Relaxed structures: GaAlO3

The amount of N in GaAlO3 was varied, by putting it in place of one O atom (next to 3 Ga) in cells of 30, 20 and 10 atoms. In each cell the atoms and the lattice relaxed.

N substituting for O (next to 3 Ga) in GaAlO3 (Cm), 5.56% N, spin-polarized, relaxed in PBE (VASP):
30
Lattice="-5.7823 3.0167 0.0179 4.3456 1.5088 -5.9759 -1.4375 -4.5263 -5.9585" pbc="T T T"
Al -1.437 0 -10.838
Al 1.56 -1.509 -10.037
O -3.036 -0.016 -10.025
O 0.144 -0.003 -9.918
O -4.455 -1.507 -8.077
O 1.395 -1.511 -8.114
Ga -0.065 -3.034 -7.866
N -1.273 -1.505 -7.858
Ga -0.045 0.014 -7.864
O -1.275 1.525 -7.932
Ga -2.929 -1.507 -6.975
Ga -2.866 1.506 -7.002
O 2.835 -0.004 -5.957
O -2.971 -3.027 -5.923
O -2.97 0.013 -5.922
O -5.74 0.002 -5.822
O 0.052 -0.004 -5.842
O 0.046 3.018 -5.848
Al 0.006 -1.509 -4.866
Al 0.003 1.508 -4.884
O -1.607 -1.504 -4.081
Al -2.789 0.004 -4.066
O -1.594 1.519 -4.061
Al -2.802 3.013 -4.075
O 1.582 1.506 -3.961
O -4.192 1.511 -3.931
O -2.985 0 -2.123
O 0.141 -0.021 -1.976
Ga -4.408 1.509 -1.874
Ga -1.439 -0.001 -1.033

N substituting for O (next to 3 Ga) in GaAlO3 (Cm), 8.33% N, spin-polarized, relaxed in PBE (VASP):
20
Lattice="-0.0001 -6.0416 0.0005 1.4293 1.5099 5.967 -5.7881 -3.0208 0.0269" pbc="T T T"
O -1.526 -4.538 0.045
O -1.543 -1.504 0.034
O -4.307 -7.55 0.141
O -4.3 -4.534 0.136
Al -4.344 -6.042 1.104
Al -4.351 -3.021 1.101
Al -1.35 -4.532 1.908
O -0.16 -3.006 1.89
Al -1.364 -1.51 1.888
O -0.161 -0.015 1.892
O -2.765 -6.038 2.029
O -2.767 -3.025 2.019
O -1.517 -4.529 3.832
O -1.584 -1.513 3.841
O -4.203 -7.553 4.02
Ga -2.977 -6.052 4.079
N -4.194 -4.532 4.09
Ga -2.977 -3.011 4.077
Ga 0.005 -4.529 4.935
Ga -0.061 -1.514 4.949

N substituting for O (next to 3 Ga) in GaAlO3 (Cm), 16.7% N, spin-polarized, relaxed in PBE (VASP):
10
Lattice="0 3.0358 0 -5.8002 0 0.0625 1.3956 -1.5179 5.9901" pbc="T T T"
O -1.564 1.518 0.069
O -4.323 1.518 0.16
Al -4.365 0 1.113
O -0.156 0 1.899
Al -1.363 1.518 1.92
O -2.784 0 2.039
O -1.563 1.518 3.851
Ga -3.011 0 4.082
N -4.223 1.518 4.148
Ga -0.067 1.518 4.991
